Relaxed structures: LaIrNiAs2

In LaIrNiAs2, one Ni atom in 6 was replaced by Al, Co or Cu. All runs used one cell of 30 atoms, in which the atoms and the lattice relaxed.

LaIrNiAs2 (Cmme), relaxed in PBE (VASP):
{"group": "Cmme", "cell": {"a": 6.156, "b": 6.162, "c": 9.728}, "sites": [["As", "4a", 0.25, 0, 0], ["As", "4g", 0, 0.25, 0.6218], ["Ir", "4g", 0, 0.25, 0.879], ["La", "4g", 0, 0.25, 0.2569], ["Ni", "4b", 0.25, 0, 0.5]]}

Al substituting for Ni in LaIrNiAs2 (Cmme), 1 in 6, relaxed in PBE (VASP):
30
Lattice="4.3688 4.364 0.0138 -8.7381 4.3645 -0.0231 0.0275 0.0033 9.8228" pbc="T T T"
Ir -6.557 4.36 1.152
Ir -2.19 4.364 1.184
Ir 2.181 4.363 1.152
La -0.018 2.204 2.43
La -4.367 6.501 2.422
La -0.026 6.561 2.508
As 1.987 4.362 3.632
As -2.237 4.343 3.708
As -6.56 4.376 3.667
Ni -1.99 2.06 4.889
Ni -4.427 4.342 4.904
Ni -0.124 4.414 4.913
Al 4.225 4.357 4.916
Ni -2.076 6.532 4.902
Ni -6.332 6.668 4.878
As -4.296 2.187 6.094
As 0.106 2.274 6.155
As -4.265 6.456 6.155
La -2.145 4.35 7.303
La -6.497 4.366 7.333
La 2.173 4.381 7.423
Ir -4.341 6.548 8.648
Ir 0.022 6.549 8.63
Ir 0.022 2.182 8.656
As -2.171 2.195 9.814
As -4.34 4.358 9.807
As 0.012 4.373 9.821
As -6.531 6.541 9.8
As -2.156 6.544 9.813
As -4.34 8.728 9.81

Co substituting for Ni in LaIrNiAs2 (Cmme), 1 in 6, spin-polarized, relaxed in PBE (VASP):
{"group": "C222", "cell": {"a": 6.143, "b": 18.484, "c": 9.747}, "sites": [["As", "2a", 0, 0, 0], ["As", "2b", 0, 0.5, 0], ["As", "4g", 0, 0.1669, 0], ["As", "4g", 0, 0.333, 0], ["As", "4k", 0.25, 0.25, 0.3795], ["As", "8l", 0.2491, 0.0824, 0.6225], ["Co", "2d", 0, 0, 0.5], ["Ir", "4k", 0.25, 0.25, 0.1219], ["Ir", "8l", 0.2499, 0.4165, 0.8792], ["La", "4k", 0.25, 0.25, 0.7428], ["La", "8l", 0.2494, 0.0835, 0.2555], ["Ni", "2c", 0, 0.5, 0.5], ["Ni", "4h", 0, 0.1636, 0.5], ["Ni", "4h", 0, 0.3342, 0.5]]}

Cu substituting for Ni in LaIrNiAs2 (Cmme), 1 in 6, relaxed in PBE (VASP):
{"group": "C222", "cell": {"a": 6.168, "b": 18.519, "c": 9.747}, "sites": [["As", "2a", 0, 0, 0], ["As", "2b", 0, 0.5, 0], ["As", "4g", 0, 0.1668, 0], ["As", "4g", 0, 0.3332, 0], ["As", "4k", 0.25, 0.25, 0.3774], ["As", "8l", 0.2445, 0.4142, 0.6238], ["Cu", "2d", 0, 0, 0.5], ["Ir", "4k", 0.25, 0.25, 0.1208], ["Ir", "8l", 0.2499, 0.4167, 0.8804], ["La", "4k", 0.25, 0.25, 0.7441], ["La", "8l", 0.2489, 0.4165, 0.2551], ["Ni", "2c", 0, 0.5, 0.5], ["Ni", "4h", 0, 0.1681, 0.5], ["Ni", "4h", 0, 0.3311, 0.5]]}
